Relaxed structures: TaNb3As2P2

The amount of Se in TaNb3As2P2 was varied, by putting it in place of one P atom in cells of 32 and 16 atoms. In each cell the atoms and the lattice relaxed.

Se substituting for P in TaNb3As2P2 (C2), 12.5% Se, relaxed in r2SCAN (VASP):
32
Lattice="2.4324 -5.8072 4.8246 2.4323 5.8073 4.8248 -9.6231 0.0001 -0.0532" pbc="T T T"
As -7.197 -0.959 2.373
As -2.38 -0.971 2.389
Ta -4.768 0.018 2.353
Ta 0.02 0.057 2.409
P -3.589 -3.867 3.573
P 1.234 -3.867 3.628
Nb -5.991 -2.962 3.574
Nb -1.18 -2.966 3.601
P -1.178 1.934 3.6
Se -5.989 1.953 3.573
Nb -3.538 2.866 3.578
Nb 1.178 2.866 3.623
Nb -4.786 -5.75 4.784
Nb 0.028 -5.748 4.815
As -4.792 -0.959 4.778
As 0.015 -0.97 4.814
Nb 2.404 0.025 4.85
Nb -2.386 0.059 4.795
As -2.374 4.851 4.787
As 2.429 4.852 4.833
Nb -3.572 -2.941 5.942
P -5.985 -3.856 5.985
P -1.175 -3.87 6.009
Nb 1.233 -2.958 6.029
P 1.229 1.94 6.024
P -3.583 1.951 5.994
Nb -1.173 2.849 6.002
Nb -5.992 2.867 6.037
As -2.363 -0.954 7.196
As 2.441 -0.955 7.241
Ta -4.77 0.056 7.191
Ta 0.039 0.058 7.213

Se substituting for P in TaNb3As2P2 (C2), 12.5% Se, relaxed in PBEsol (VASP):
32
Lattice="2.4206 -5.7366 4.7993 2.4205 5.7367 4.7993 -9.5709 0.0001 -0.0556" pbc="T T T"
Ta -4.745 0.018 2.342
As -2.366 -0.958 2.376
As -7.157 -0.948 2.358
Ta 0.021 0.053 2.397
P -3.569 -3.815 3.554
P 1.226 -3.815 3.611
Nb -5.958 -2.93 3.553
Nb -1.173 -2.933 3.582
Se -5.957 1.935 3.554
P -1.172 1.917 3.582
Nb -3.523 2.827 3.558
Nb 1.177 2.827 3.604
Nb -4.758 -5.685 4.757
Nb 0.028 -5.682 4.79
As 0.016 -0.958 4.788
As -4.765 -0.948 4.751
Nb 2.395 0.025 4.821
Nb -2.372 0.055 4.767
As -2.359 4.793 4.761
As 2.416 4.794 4.808
P -5.949 -3.805 5.948
Nb -3.55 -2.91 5.914
P -1.164 -3.815 5.974
Nb 1.228 -2.925 5.997
P -3.559 1.932 5.96
P 1.225 1.923 5.99
Nb -5.958 2.827 5.997
Nb -1.165 2.812 5.969
As -2.347 -0.941 7.155
As 2.43 -0.943 7.202
Ta -4.743 0.05 7.151
Ta 0.042 0.054 7.173

Se substituting for P in TaNb3As2P2 (C2), 25% Se, relaxed in r2SCAN (VASP):
16
Lattice="-2.4107 5.8215 -0.0111 4.7993 0.0001 -4.7991 -4.8439 -0.0001 -4.8437" pbc="T T T"
Nb -1.254 2.873 -8.388
Ta -0.027 0.068 -7.238
As -0.033 4.874 -7.229
Nb -3.588 2.86 -6.052
P -1.228 1.935 -6.034
Nb 1.127 2.868 -6.017
Nb 2.363 0.027 -4.785
Nb -2.444 0.062 -4.831
As -2.442 4.865 -4.846
As 2.38 4.853 -4.805
Nb -1.22 2.87 -3.672
P 1.181 1.935 -3.607
P -3.639 1.968 -3.632
Ta 0.022 0.013 -2.433
As 0.008 4.848 -2.407
Se -1.204 1.954 -1.212

Se substituting for P in TaNb3As2P2 (C2), 25% Se, relaxed in PBEsol (VASP):
16
Lattice="-2.3976 5.7493 -0.0116 4.7717 -0.0001 -4.7716 -4.819 -0.0003 -4.8189" pbc="T T T"
Nb -1.25 2.832 -8.347
Ta -0.029 0.063 -7.199
As -0.034 4.812 -7.19
P -1.225 1.915 -5.999
Nb -3.575 2.822 -6.02
Nb 1.123 2.828 -5.983
Nb 2.351 0.027 -4.762
Nb -2.433 0.056 -4.806
As -2.431 4.807 -4.819
As 2.364 4.794 -4.777
P -3.618 1.948 -3.615
P 1.175 1.918 -3.588
Nb -1.214 2.832 -3.648
Ta 0.017 0.012 -2.416
As 0.008 4.79 -2.395
Se -1.199 1.936 -1.205
